Relaxed structures: SrSiO3

A uniaxial stress strained SrSiO3 along [010]. Positive strain is tensile. The atoms and the rest of the lattice relaxed, so that the only stress is the imposed one.

SrSiO3 (C2/c), relaxed in r2SCAN (VASP):
{"group": "C2/c", "cell": {"a": 12.357, "b": 7.158, "c": 10.912, "beta": 111.59}, "sites": [["O", "4e", 0, 0.3689, 0.25], ["O", "8f", 0.0472, 0.0654, 0.8892], ["O", "8f", 0.1066, 0.3106, 0.7482], ["O", "8f", 0.127, 0.4079, 0.105], ["O", "8f", 0.2224, 0.4058, 0.3845], ["Si", "4e", 0, 0.1683, 0.75], ["Si", "8f", 0.1239, 0.4579, 0.2462], ["Sr", "4c", 0.25, 0.25, 0], ["Sr", "8f", 0.0868, 0.2406, 0.4991]]}

SrSiO3 (C2/c), relaxed in PBEsol (VASP):
{"group": "C2/c", "cell": {"a": 12.325, "b": 7.138, "c": 10.878, "beta": 111.64}, "sites": [["O", "4e", 0, 0.3663, 0.25], ["O", "8f", 0.0477, 0.0644, 0.8909], ["O", "8f", 0.1079, 0.3093, 0.7483], ["O", "8f", 0.127, 0.4074, 0.1035], ["O", "8f", 0.2234, 0.4054, 0.3865], ["Si", "4e", 0, 0.1669, 0.75], ["Si", "8f", 0.1246, 0.4573, 0.2464], ["Sr", "4c", 0.25, 0.25, 0], ["Sr", "8f", 0.0866, 0.2413, 0.4992]]}

SrSiO3 (C2/c), -1.2% uniaxial strain along [010], relaxed in r2SCAN (VASP):
{"group": "C2/c", "cell": {"a": 12.389, "b": 7.072, "c": 10.957, "beta": 111.61}, "sites": [["O", "4e", 0, 0.3664, 0.75], ["O", "8f", 0.0472, 0.064, 0.389], ["O", "8f", 0.1066, 0.31, 0.2483], ["O", "8f", 0.127, 0.4056, 0.6058], ["O", "8f", 0.2218, 0.4039, 0.8845], ["Si", "4e", 0, 0.167, 0.25], ["Si", "8f", 0.1238, 0.4558, 0.7465], ["Sr", "4d", 0.25, 0.25, 0.5], ["Sr", "8f", 0.087, 0.2418, 0.0003]]}

SrSiO3 (C2/c), -1.2% uniaxial strain along [010], relaxed in PBEsol (VASP):
{"group": "C2/c", "cell": {"a": 12.358, "b": 7.052, "c": 10.924, "beta": 111.66}, "sites": [["O", "4e", 0, 0.364, 0.75], ["O", "8f", 0.0478, 0.063, 0.3907], ["O", "8f", 0.108, 0.3086, 0.2485], ["O", "8f", 0.127, 0.4052, 0.6044], ["O", "8f", 0.2228, 0.4036, 0.8865], ["Si", "4e", 0, 0.1655, 0.25], ["Si", "8f", 0.1244, 0.4553, 0.7467], ["Sr", "4d", 0.25, 0.25, 0.5], ["Sr", "8f", 0.0868, 0.2425, 0.0004]]}

SrSiO3 (C2/c), +1.2% uniaxial strain along [010], relaxed in r2SCAN (VASP):
{"group": "C2/c", "cell": {"a": 12.326, "b": 7.244, "c": 10.866, "beta": 111.57}, "sites": [["O", "4e", 0, 0.3712, 0.25], ["O", "8f", 0.0472, 0.067, 0.8893], ["O", "8f", 0.1065, 0.3113, 0.748], ["O", "8f", 0.127, 0.4099, 0.1041], ["O", "8f", 0.2229, 0.4075, 0.3844], ["Si", "4e", 0, 0.1699, 0.75], ["Si", "8f", 0.1241, 0.4598, 0.2459], ["Sr", "4c", 0.25, 0.25, 0], ["Sr", "8f", 0.0866, 0.2392, 0.4979]]}

SrSiO3 (C2/c), +1.2% uniaxial strain along [010], relaxed in PBEsol (VASP):
{"group": "C2/c", "cell": {"a": 12.295, "b": 7.223, "c": 10.834, "beta": 111.63}, "sites": [["O", "4e", 0, 0.3685, 0.25], ["O", "8f", 0.0477, 0.066, 0.8911], ["O", "8f", 0.1078, 0.3101, 0.7482], ["O", "8f", 0.1271, 0.4094, 0.1027], ["O", "8f", 0.2239, 0.407, 0.3865], ["Si", "4e", 0, 0.1685, 0.75], ["Si", "8f", 0.1248, 0.459, 0.2461], ["Sr", "4c", 0.25, 0.25, 0], ["Sr", "8f", 0.0863, 0.2399, 0.498]]}

SrSiO3 (C2/c), +2.4% uniaxial strain along [010], relaxed in r2SCAN (VASP):
{"group": "C2/c", "cell": {"a": 12.297, "b": 7.33, "c": 10.822, "beta": 111.55}, "sites": [["O", "4e", 0, 0.3733, 0.25], ["O", "8f", 0.0471, 0.0688, 0.8895], ["O", "8f", 0.1065, 0.3122, 0.7479], ["O", "8f", 0.1271, 0.4116, 0.1033], ["O", "8f", 0.2234, 0.4089, 0.3844], ["Si", "4e", 0, 0.1717, 0.75], ["Si", "8f", 0.1243, 0.4614, 0.2456], ["Sr", "4c", 0.25, 0.25, 0], ["Sr", "8f", 0.0864, 0.2378, 0.4968]]}

SrSiO3 (C2/c), +2.4% uniaxial strain along [010], relaxed in PBEsol (VASP):
{"group": "C2/c", "cell": {"a": 12.267, "b": 7.309, "c": 10.789, "beta": 111.61}, "sites": [["O", "4e", 0, 0.3706, 0.25], ["O", "8f", 0.0476, 0.0677, 0.8913], ["O", "8f", 0.1078, 0.311, 0.748], ["O", "8f", 0.1271, 0.411, 0.1019], ["O", "8f", 0.2244, 0.4084, 0.3865], ["Si", "4e", 0, 0.1703, 0.75], ["Si", "8f", 0.1249, 0.4606, 0.2458], ["Sr", "4c", 0.25, 0.25, 0], ["Sr", "8f", 0.0861, 0.2385, 0.4969]]}

SrSiO3 (C2/c), +2.4% uniaxial strain along [010], other dimensions held, relaxed in r2SCAN (VASP):
{"group": "C2/c", "cell": {"a": 12.357, "b": 7.33, "c": 10.911, "beta": 111.59}, "sites": [["O", "4e", 0, 0.373, 0.25], ["O", "8f", 0.0469, 0.0692, 0.8887], ["O", "8f", 0.1061, 0.3125, 0.7479], ["O", "8f", 0.1274, 0.4107, 0.105], ["O", "8f", 0.2226, 0.4088, 0.3842], ["Si", "4e", 0, 0.1721, 0.75], ["Si", "8f", 0.1239, 0.4608, 0.246], ["Sr", "4c", 0.25, 0.25, 0], ["Sr", "8f", 0.0866, 0.2377, 0.4973]]}

SrSiO3 (C2/c), +2.4% uniaxial strain along [010], other dimensions held, relaxed in PBEsol (VASP):
{"group": "C2/c", "cell": {"a": 12.325, "b": 7.309, "c": 10.878, "beta": 111.64}, "sites": [["O", "4e", 0, 0.3702, 0.25], ["O", "8f", 0.0473, 0.0682, 0.8904], ["O", "8f", 0.1075, 0.3114, 0.7481], ["O", "8f", 0.1275, 0.41, 0.1037], ["O", "8f", 0.2236, 0.4083, 0.3864], ["Si", "4e", 0, 0.1708, 0.75], ["Si", "8f", 0.1247, 0.46, 0.2463], ["Sr", "4c", 0.25, 0.25, 0], ["Sr", "8f", 0.0863, 0.2382, 0.4974]]}
